Monoclinic Rb2NaInI2Cl2 from first principles

Rb2NaInI2Cl2 was derived from K2NaInBr4 (P2/m) by replacing K by Rb, then replacing Br by I, then replacing 50% of the I by Cl in an ordered pattern.

The geometry is from HSE06 (our DFT code, 420 eV cutoff) under symmetry constraints. Single-point runs followed with G0W0@r2SCAN (VASP). Values from r2SCAN (our DFT code) follow a separate relaxation.

Computing times, on virtual CPUs of a shared Intel Xeon server
Method | k-points | One run
HSE06 (our DFT code) | 2×4×2 | 4.4 min on 1 CPU
r2SCAN (our DFT code) | 3×5×3 | 2.1 min on 1 CPU
r2SCAN+SOC (our DFT code) | 3×5×3 | 4 min on 2 CPUs
HSEsol (our DFT code) | 2×4×2 | 3.8 min on 1 CPU
G0W0@r2SCAN (VASP) | 2×4×2 | not given
evGW0@r2SCAN (VASP) | 2×2×2 | not given
One run is the wall time to compute the 8-atom cell from scratch, at fixed geometry with those k-points, plus any analysis of its bands, orbitals and charges, which differs between methods. Semilocal runs correct the energies, forces and stresses of HSE06 (our DFT code) and HSEsol (our DFT code) for a coarse k-mesh, and a single run's time leaves them out.

A machine-learned potential finds that this structure, once disturbed, distorts and gains at least 19 meV per atom. The G0W0@r2SCAN gap is rough, as its basis and k-mesh aren't fully converged. Spin-orbit coupling is left out of the properties listed below, though the crystal holds I. The formation energy's elemental references include the I2 molecule. The HSE06 k-mesh is coarse, which can put its gap about 0.05 eV off.

The crystal is monoclinic (P2/m). Its primitive cell in POSCAR format:
Rb2NaInI2Cl2
1.0
8.4973 0 -0.1409
0 4.6778 0
-2.9788 0 8.0494
Na Rb I Cl In
1 2 2 2 1
Direct
0.5 0.5 0
0 0 0
0 0.5 0.5
0.2862 0 0.7777
0.7138 0 0.2223
0.245 0.5 0.2618
0.755 0.5 0.7382
0.5 0 0.5

Property | Method and value
Band gap (eV) | HSE06 gives 4.01, G0W0@r2SCAN gives 5.29, r2SCAN gives 3.46
Formation energy (eV/atom) | HSE06 gives −1.487, r2SCAN gives −1.605
Volume per atom (Å³) | HSE06 gives 39.75, r2SCAN gives 38.78
Harmonic-mean electron mass (m_e) | r2SCAN gives 0.665

In HSE06 the gap is indirect. The self-consistent evGW0@r2SCAN in the program VASP gives a band gap of 5.41 eV. Local-orbital LDA in the program CP2K disagrees on the volume per atom, giving 35.09 Å³.

At 0 K, HSE06 finds it unstable, with imaginary vibration at the zone centre (down to 77i cm⁻¹).